Monoclinic Ga2AlSbAs2 from first principles

Ga2AlSbAs2 was derived from Ga2AlPAs2 (C2; itself made from GaAs by substitution) by replacing P by Sb.

PBEsol: plane-wave DFT (Quantum ESPRESSO), gave the structure
HSE06@PBE: hybrid DFT (GPAW), at the PBEsol geometry
MACE-MPA-0: machine-learned potential, relaxed for itself
r2SCAN: meta-GGA DFT (GPAW), at the PBEsol geometry

Computing times, on virtual CPUs of a shared server
Method | k-points | One run
PBEsol (Quantum ESPRESSO) | 5×5×5 | not given
r2SCAN (GPAW) | 5×5×5 | 9.3 min on 8 CPUs
HSE06@PBE (GPAW) | 3×3×3 | 3.5 min on 4 CPUs
MACE-MPA-0 | n/a | under 1 s on 1 CPU
One run is the wall time to compute the 12-atom cell from scratch, at fixed geometry with those k-points, plus any analysis of its bands, orbitals and charges, which differs between methods.

Band gap (eV): PBEsol gives 0.49, HSE06@PBE gives 1.22, r2SCAN gives 1.02
Formation energy (eV/atom): PBEsol gives −0.260, MACE-MPA-0 gives −0.302
Volume per atom (Å³): PBEsol gives 24.62, MACE-MPA-0 gives 25.45
Bulk modulus (GPa): MACE-MPA-0 gives 58

In PBEsol the gap is direct; the valence edge is mainly As p and Sb p; the conduction edge is mainly Ga s and As s.

At 0 K, MACE-MPA-0 finds no imaginary vibration in a supercell of 24 atoms.

The crystal is monoclinic (C2). Its primitive cell in extended XYZ format, in Å:
12
Lattice="7.3331 5.5188 -0.0006 -9.1778 0.01 -0.0006 0.0003 -0.001 5.8255" pbc="T T T"
Al 0.999 1.809 1.564
Al 0.041 4.681 4.261
Sb -3.72 1.831 2.912
Sb -0.874 2.781 -0.001
Ga 3.592 2.785 4.47
Ga -1.804 0.815 4.371
Ga 2.7 5.458 1.354
Ga -2.797 3.793 1.453
As -9.166 0.013 2.912
As 1.869 3.695 2.912
As 4.564 4.595 -0.001
As -6.47 0.913 -0.001

Al has 3 As at 2.46 to 2.49 and 1 Sb at 2.63 Å.